Relaxed structures: HfZr2MoN4

Superlattices of HfZr2MoN4 and HfZr2MoC4 were built with (100) interfaces. Each has n planes of N and then n of C, and n was varied. Indices refer to the conventional cell of the ordered crystal (Cm). Each stands free: its atoms and lattice relaxed, so the two kinds of layer share one in-plane lattice. The two pure crystals are given unstrained, in the same structure.

HfZr2MoN4 (Cm), relaxed in PBEsol (VASP):
{"group": "Cm", "cell": {"a": 12.612, "b": 3.04, "c": 5.264, "beta": 114.58}, "sites": [["Hf", "2a", 0.0024, 0.5, 0.5014], ["Mo", "2a", 0.25, 0.5, 0.7479], ["N", "2a", 0.1249, 0, 0.7819], ["N", "2a", 0.1261, 0.5, 0.3028], ["N", "2a", 0.3732, 0, 0.7092], ["N", "2a", 0.3757, 0.5, 0.2082], ["Zr", "2a", 0.25, 0, 0.2497], ["Zr", "2a", 0.4977, 0.5, 0.9989]]}

HfZr2MoN4 (Cm), relaxed in optB88-vdW (SIESTA):
{"group": "Cm", "cell": {"a": 12.709, "b": 3.089, "c": 5.333, "beta": 114.58}, "sites": [["Hf", "2a", 0.0031, 0.5, 0.5021], ["Mo", "2a", 0.2503, 0.5, 0.7476], ["N", "2a", 0.1236, 0, 0.7827], ["N", "2a", 0.1252, 0.5, 0.2987], ["N", "2a", 0.3744, 0, 0.709], ["N", "2a", 0.3763, 0.5, 0.2113], ["Zr", "2a", 0.25, 0, 0.2503], ["Zr", "2a", 0.4971, 0.5, 0.9984]]}

HfZr2MoC2N2 (Cm), 1 + 1 superlattice, relaxed in PBEsol (VASP):
{"group": "Cm", "cell": {"a": 12.444, "b": 3.15, "c": 5.487, "beta": 116.03}, "sites": [["C", "2a", 0.125, 0.5, 0.3029], ["C", "2a", 0.1311, 0, 0.7871], ["Hf", "2a", 0.0034, 0.5, 0.5029], ["Mo", "2a", 0.2432, 0.5, 0.7407], ["N", "2a", 0.3745, 0, 0.7051], ["N", "2a", 0.3784, 0.5, 0.2141], ["Zr", "2a", 0.2513, 0, 0.2531], ["Zr", "2a", 0.4933, 0.5, 0.9941]]}

HfZr2MoC2N2 (Cm), 1 + 1 superlattice, relaxed in optB88-vdW (SIESTA):
{"group": "Cm", "cell": {"a": 12.549, "b": 3.193, "c": 5.551, "beta": 116.04}, "sites": [["C", "2a", 0.1245, 0.5, 0.2997], ["C", "2a", 0.1303, 0, 0.7882], ["Hf", "2a", 0.0042, 0.5, 0.5029], ["Mo", "2a", 0.2428, 0.5, 0.7409], ["N", "2a", 0.3758, 0, 0.7059], ["N", "2a", 0.3788, 0.5, 0.2159], ["Zr", "2a", 0.2508, 0, 0.2532], ["Zr", "2a", 0.4929, 0.5, 0.9934]]}

HfZr2MoC2N2 (Pm), 2 + 2 superlattice, relaxed in PBEsol (VASP):
{"group": "Pm", "cell": {"a": 5.478, "b": 3.151, "c": 11.175, "beta": 90.29}, "sites": [["C", "1a", 0.3387, 0, 0.632], ["C", "1a", 0.6568, 0, 0.8705], ["C", "1b", 0.1761, 0.5, 0.8776], ["C", "1b", 0.8308, 0.5, 0.6196], ["Hf", "1a", 0.9965, 0, 0.4934], ["Hf", "1b", 0.5035, 0.5, 0.9947], ["Mo", "1a", 0.9969, 0, 0.2494], ["Mo", "1b", 0.4948, 0.5, 0.7514], ["N", "1a", 0.3373, 0, 0.1249], ["N", "1a", 0.6725, 0, 0.3741], ["N", "1b", 0.1616, 0.5, 0.3729], ["N", "1b", 0.8315, 0.5, 0.1276], ["Zr", "1a", 0.0055, 0, 0.0054], ["Zr", "1a", 0.996, 0, 0.7492], ["Zr", "1b", 0.4995, 0.5, 0.5071], ["Zr", "1b", 0.5022, 0.5, 0.2505]]}

HfZr2MoC2N2 (Pm), 2 + 2 superlattice, relaxed in optB88-vdW (SIESTA):
{"group": "Pm", "cell": {"a": 5.543, "b": 3.194, "c": 11.271, "beta": 90.43}, "sites": [["C", "1a", 0.3371, 0, 0.6312], ["C", "1a", 0.6584, 0, 0.8714], ["C", "1b", 0.1744, 0.5, 0.8781], ["C", "1b", 0.8322, 0.5, 0.6189], ["Hf", "1a", 0.9951, 0, 0.4932], ["Hf", "1b", 0.5046, 0.5, 0.9936], ["Mo", "1a", 0.9937, 0, 0.2492], ["Mo", "1b", 0.494, 0.5, 0.7512], ["N", "1a", 0.3397, 0, 0.1253], ["N", "1a", 0.6685, 0, 0.3751], ["N", "1b", 0.1636, 0.5, 0.3733], ["N", "1b", 0.8309, 0.5, 0.1262], ["Zr", "1a", 0.0077, 0, 0.0056], ["Zr", "1a", 0.9955, 0, 0.7492], ["Zr", "1b", 0.4982, 0.5, 0.508], ["Zr", "1b", 0.5064, 0.5, 0.2504]]}

HfZr2MoC4 (Cm), relaxed in r2SCAN (VASP):
{"group": "Cm", "cell": {"a": 12.594, "b": 3.227, "c": 5.61, "beta": 115.98}, "sites": [["C", "2a", 0.1259, 0.5, 0.9502], ["C", "2a", 0.1324, 0, 0.4783], ["C", "2a", 0.3638, 0, 0.0186], ["C", "2a", 0.3786, 0.5, 0.5437], ["Hf", "2a", 0.0086, 0.5, 0.5097], ["Mo", "2a", 0.2484, 0.5, 0.7565], ["Zr", "2a", 0.251, 0, 0.2572], ["Zr", "2a", 0.4912, 0.5, 0.9857]]}

HfZr2MoC4 (Cm), relaxed in PBEsol (VASP):
{"group": "Cm", "cell": {"a": 12.53, "b": 3.194, "c": 5.552, "beta": 115.65}, "sites": [["C", "2a", 0.1257, 0.5, 0.9498], ["C", "2a", 0.1333, 0, 0.4806], ["C", "2a", 0.3638, 0, 0.0175], ["C", "2a", 0.3775, 0.5, 0.5459], ["Hf", "2a", 0.0075, 0.5, 0.5096], ["Mo", "2a", 0.2491, 0.5, 0.7529], ["Zr", "2a", 0.2505, 0, 0.2537], ["Zr", "2a", 0.4926, 0.5, 0.9901]]}

HfZr2MoC4 (Cm), relaxed in optB88-vdW (SIESTA):
{"group": "Cm", "cell": {"a": 12.66, "b": 3.231, "c": 5.612, "beta": 115.9}, "sites": [["C", "2a", 0.1256, 0.5, 0.9508], ["C", "2a", 0.1324, 0, 0.478], ["C", "2a", 0.3644, 0, 0.0197], ["C", "2a", 0.3781, 0.5, 0.5441], ["Hf", "2a", 0.0077, 0.5, 0.5084], ["Mo", "2a", 0.2489, 0.5, 0.7555], ["Zr", "2a", 0.2506, 0, 0.2559], ["Zr", "2a", 0.4922, 0.5, 0.9875]]}
